Crystal record: Mn2PtO6 (P42/mnm)

The starting structure is that of ReCr2O6 (P42/mnm), with Cr replaced by Mn, and Re replaced by Pt.

VASP relaxed the atoms and the lattice in PBE+U, with PBE PAW potentials (O, Mn_pv, Pt), a 520 eV cutoff, Gaussian smearing of 0.05 eV, U = 3.9 eV on Mn d and 5×5×3 k-points along the computed cell's own vectors. r2SCAN was run once at that geometry, with no U, from the same starting spins. The spins are collinear and spin–orbit coupling is left out, so no moment has an orbital part. An atom's moment is the part within a sphere round it, so the atoms' moments needn't add up to the cell's. In a test, such moments on V to Ni lay typically 0.2 to 0.4 μB from measured ordered moments. In a test, a search of spin orders like the one below ended with antiparallel spins for three in four known antiferromagnets, and with parallel ones for seven in eight ferromagnets.

Computing times, on virtual CPUs of a shared Intel Xeon server
Method | k-points | Work | Runs | Total CPU time
PBE+U (VASP) | 5×5×3 | 1 cell of 18 atoms, relaxed | 5 | 43 min
r2SCAN (VASP) | 5×5×3 | 1 cell of 18 atoms, fixed geometry | 1 | 22 min
A total includes any relaxation, mostly from another method's geometry, and further runs for band edges, spin states, other properties or references, whose cells and meshes can differ.

In a metal, r2SCAN tends to overstate moments. The PBE+U formation energy is against the pure elements, each relaxed by the same method but with no U on Mn. It includes the fitted corrections of Wang et al. (2021) that the Materials Project uses: −0.687 eV for each O and −1.668 eV for each Mn. In a test on known compounds, such values lay typically 0.05 eV per atom from measured enthalpies, and over 0.18 in one case of ten. It doesn't show whether the crystal is stable against other compounds.

Property | Method and value
Net spin moment of the 18-atom cell | PBE+U gives 12.00 μB, r2SCAN gives 12.30 μB
Formation energy | PBE+U gives −1.513 eV/atom
Volume | PBE+U gives 10.45 Å³ per atom

In PBE+U the state given has parallel spins, and no gap or one of under 0.1 eV. Its spins started with sizes of 5 μB on Mn. The crystal was first relaxed from a start with parallel spins, and two other patterns of signs were then tried at that geometry. The first state is the one given. The nearest other had antiparallel spins that cancel, and lay 70 meV per atom of Mn above it. An order that wasn't tried may lie lower. The relaxation kept the symmetry of the atoms and their starting spins. Any distortions of under 0.02 Å were then averaged out.

The crystal is tetragonal (P42/mnm). Its 18-atom cell in POSCAR format:
Mn2PtO6
1.0
4.5284 0 0
0 4.5284 0
0 0 9.171
O Mn Pt
12 4 2
Direct
0.6954 0.6954 0.671
0.3046 0.3046 0.671
0.6954 0.6954 0.329
0.1954 0.8046 0.171
0.8046 0.1954 0.171
0.8046 0.1954 0.829
0.3094 0.3094 0
0.1906 0.8094 0.5
0.8094 0.1906 0.5
0.1954 0.8046 0.829
0.3046 0.3046 0.329
0.6906 0.6906 0
0 0 0.3336
0.5 0.5 0.8336
0 0 0.6664
0.5 0.5 0.1664
0 0 0
0.5 0.5 0.5

Spin moments in μB, in the same order of atoms:
PBE+U: −0.12 −0.12 −0.12 −0.12 −0.12 −0.12 −0.14 −0.14 −0.14 −0.12 −0.12 −0.14 3.44 3.44 3.44 3.44 −0.16 −0.16
r2SCAN: 0.00 0.00 0.00 0.00 0.00 0.00 0.02 0.02 0.02 0.00 0.00 0.02 2.95 2.95 2.95 2.95 0.04 0.04